Relaxed structures: AgCuAl2Te4

In AgCuAl2Te4, a fraction x of the Al atoms was replaced by In. Every composition used one cell of 8 atoms with 2 of these sites, and the atoms and the lattice relaxed.

AgCuAl2Te4 (I-42m), relaxed in r2SCAN (VASP):
{"group": "I-42m", "cell": {"a": 6.092, "c": 12.473}, "sites": [["Ag", "2a", 0, 0, 0], ["Al", "4d", 0, 0.5, 0.25], ["Cu", "2b", 0, 0, 0.5], ["Te", "8i", 0.237, 0.237, 0.6257]]}

AgCuAl2Te4 (I-42m), relaxed in PBEsol (VASP):
{"group": "I-42m", "cell": {"a": 6.071, "c": 12.308}, "sites": [["Ag", "2a", 0, 0, 0], ["Al", "4d", 0, 0.5, 0.25], ["Cu", "2b", 0, 0, 0.5], ["Te", "8i", 0.2375, 0.2375, 0.6234]]}

AgCuAl2Te4 (I-42m), relaxed in LDA (GPAW):
{"group": "I-42m", "cell": {"a": 6.01, "c": 12.124}, "sites": [["Ag", "2a", 0, 0, 0], ["Al", "4d", 0, 0.5, 0.25], ["Cu", "2b", 0, 0, 0.5], ["Te", "8i", 0.2376, 0.2376, 0.6226]]}

AgCuAl2Te4 (I-42m), relaxed in SOGGA (VASP):
{"group": "I-42m", "cell": {"a": 6.048, "c": 12.251}, "sites": [["Ag", "2a", 0, 0, 0], ["Al", "4d", 0, 0.5, 0.25], ["Cu", "2b", 0, 0, 0.5], ["Te", "8i", 0.2375, 0.2375, 0.6231]]}

AgCuAl2Te4 (I-42m), relaxed in HSEsol (VASP):
{"group": "I-42m", "cell": {"a": 6.034, "c": 12.385}, "sites": [["Ag", "2a", 0, 0, 0], ["Al", "4d", 0, 0.5, 0.25], ["Cu", "2b", 0, 0, 0.5], ["Te", "8i", 0.2379, 0.2379, 0.6257]]}

AgCuAlInTe4 (I-4), relaxed in r2SCAN (VASP):
{"group": "I-4", "cell": {"a": 6.236, "c": 12.527}, "sites": [["Ag", "2a", 0, 0, 0], ["Al", "2c", 0, 0.5, 0.25], ["Cu", "2b", 0, 0, 0.5], ["In", "2d", 0, 0.5, 0.75], ["Te", "8g", 0.2234, 0.7499, 0.3798]]}

AgCuAlInTe4 (I-4), relaxed in PBEsol (VASP):
{"group": "I-4", "cell": {"a": 6.199, "c": 12.379}, "sites": [["Ag", "2a", 0, 0, 0], ["Al", "2c", 0, 0.5, 0.25], ["Cu", "2b", 0, 0, 0.5], ["In", "2d", 0, 0.5, 0.75], ["Te", "8g", 0.2247, 0.7499, 0.3819]]}

AgCuAlInTe4 (I-4), relaxed in LDA (GPAW):
{"group": "I-4", "cell": {"a": 6.122, "c": 12.215}, "sites": [["Ag", "2a", 0, 0, 0], ["Al", "2c", 0, 0.5, 0.25], ["Cu", "2b", 0, 0, 0.5], ["In", "2d", 0, 0.5, 0.75], ["Te", "8g", 0.2256, 0.7506, 0.3825]]}

AgCuAlInTe4 (I-4), relaxed in SOGGA (VASP):
{"group": "I-4", "cell": {"a": 6.174, "c": 12.325}, "sites": [["Ag", "2a", 0, 0, 0], ["Al", "2c", 0, 0.5, 0.25], ["Cu", "2b", 0, 0, 0.5], ["In", "2d", 0, 0.5, 0.75], ["Te", "8g", 0.2249, 0.75, 0.3822]]}

AgCuAlInTe4 (I-4), relaxed in HSEsol (VASP):
{"group": "I-4", "cell": {"a": 6.168, "c": 12.461}, "sites": [["Ag", "2a", 0, 0, 0], ["Al", "2c", 0, 0.5, 0.25], ["Cu", "2b", 0, 0, 0.5], ["In", "2d", 0, 0.5, 0.75], ["Te", "8g", 0.2255, 0.7499, 0.3793]]}

AgCuAlInTe4 (I-4), relaxed in HSE06 (VASP):
{"group": "I-4", "cell": {"a": 6.234, "c": 12.656}, "sites": [["Ag", "2a", 0, 0, 0], ["Al", "2c", 0, 0.5, 0.25], ["Cu", "2b", 0, 0, 0.5], ["In", "2d", 0, 0.5, 0.75], ["Te", "8g", 0.2249, 0.7493, 0.3779]]}

AgCuIn2Te4 (I-42m), relaxed in SOGGA (VASP):
{"group": "I-42m", "cell": {"a": 6.294, "c": 12.455}, "sites": [["Ag", "2a", 0, 0, 0], ["Cu", "2b", 0, 0, 0.5], ["In", "4d", 0, 0.5, 0.25], ["Te", "8i", 0.2375, 0.2375, 0.6124]]}
